HgZn3S2Se2 (Pm)

The starting structure is that of ZnS (P6_3mc), with 1/4 of the Zn replaced by Hg and 1/2 of the S replaced by Se in one ordered arrangement.

HSE06: hybrid DFT (our DFT code), gave the structure
r2SCAN: meta-GGA DFT (our DFT code), relaxed for itself
MACE-MPA-0: machine-learned potential, relaxed for itself

Computing times, on virtual CPUs of a shared AMD EPYC server
Method | k-points | One run
HSE06 (our DFT code) | 3×4×3 | 76 s on 1 CPU
r2SCAN (our DFT code) | 4×7×4 | 80 s on 1 CPU
GLLB-SC (GPAW) | 4×7×4 | not given
DD-PBE0+SOC (our DFT code) | 2×4×2 | 5.2 min on 2 CPUs
MACE-MPA-0 | n/a | under 1 s on 1 CPU
One run is the wall time to compute the 8-atom cell from scratch, at fixed geometry with those k-points, plus any analysis of its bands, orbitals and charges, which differs between methods. One run of DD-PBE0+SOC (our DFT code) leaves out the run for its permittivity. Semilocal runs correct the energies, forces and stresses of HSE06 (our DFT code) for a coarse k-mesh, and a single run's time leaves them out.

Spin-orbit coupling is left out of the properties listed below, though the crystal holds Hg. The formation energy's elemental references include the S8 molecule. The HSE06 k-mesh is coarse, which can put its gap about 0.05 eV off.

Property | Method and value
Band gap (eV) | HSE06 gives 1.82, r2SCAN gives 1.24
Formation energy (eV/atom) | HSE06 gives −0.742, r2SCAN gives −0.729, MACE-MPA-0 gives −0.602
Volume per atom (Å³) | HSE06 gives 22.96, r2SCAN gives 22.64, MACE-MPA-0 gives 23.61
Bulk modulus (GPa) | MACE-MPA-0 gives 58

In HSE06 the gap is direct. AM05 in the program Quantum ESPRESSO disagrees on the band gap, giving 0.70 eV. Local-orbital LDA in the program CP2K disagrees on the band gap, giving 0.73 eV.

At 0 K, HSE06 finds no imaginary vibration at the zone centre.

data_HgZn3S2Se2
_symmetry_space_group_name_H-M 'Pm'
_symmetry_Int_Tables_number 6
_cell_length_a 6.576
_cell_length_b 4.004
_cell_length_c 6.974
_cell_angle_alpha 90
_cell_angle_beta 90.02
_cell_angle_gamma 90
loop_
_atom_site_label
_atom_site_fract_x
_atom_site_fract_y
_atom_site_fract_z
S1 0.6363 0.5 0.8527
S2 0.631 0 0.3162
Zn1 0.9918 0.5 0.8411
Zn2 0.5126 0.5 0.1674
Zn3 0.9899 0 0.3263
Se1 0.1331 0.5 0.1685
Se2 0.1024 0 0.6644
Hg1 0.5028 0 0.6634